Relaxed structures: CuNi7

In CuNi7, one Ni atom in 28 (next to 12 Ni) was replaced by Al or Zn. All runs used one cell of 32 atoms, in which the atoms and the lattice relaxed.

CuNi7 (Fm-3m), spin-polarized, relaxed in PBEsol:
{"group": "Fm-3m", "cell": {"a": 6.945}, "sites": [["Cu", "4a", 0, 0, 0], ["Ni", "4b", 0, 0, 0.5], ["Ni", "24d", 0, 0.25, 0.25]]}

Al substituting for Ni (next to 12 Ni) in CuNi7 (Fm-3m), 1 in 28, spin-polarized, relaxed in PBEsol:
{"group": "Pm-3m", "cell": {"a": 6.96}, "sites": [["Al", "1b", 0.5, 0.5, 0.5], ["Cu", "1a", 0, 0, 0], ["Cu", "3c", 0, 0.5, 0.5], ["Ni", "3d", 0, 0, 0.5], ["Ni", "12i", 0, 0.2498, 0.2498], ["Ni", "12j", 0.2481, 0.2481, 0.5]]}

Zn substituting for Ni (next to 12 Ni) in CuNi7 (Fm-3m), 1 in 28, spin-polarized, relaxed in PBEsol:
{"group": "Pm-3m", "cell": {"a": 6.96}, "sites": [["Cu", "1a", 0, 0, 0], ["Cu", "3c", 0, 0.5, 0.5], ["Ni", "3d", 0, 0, 0.5], ["Ni", "12i", 0, 0.2498, 0.2498], ["Ni", "12j", 0.2477, 0.2477, 0.5], ["Zn", "1b", 0.5, 0.5, 0.5]]}
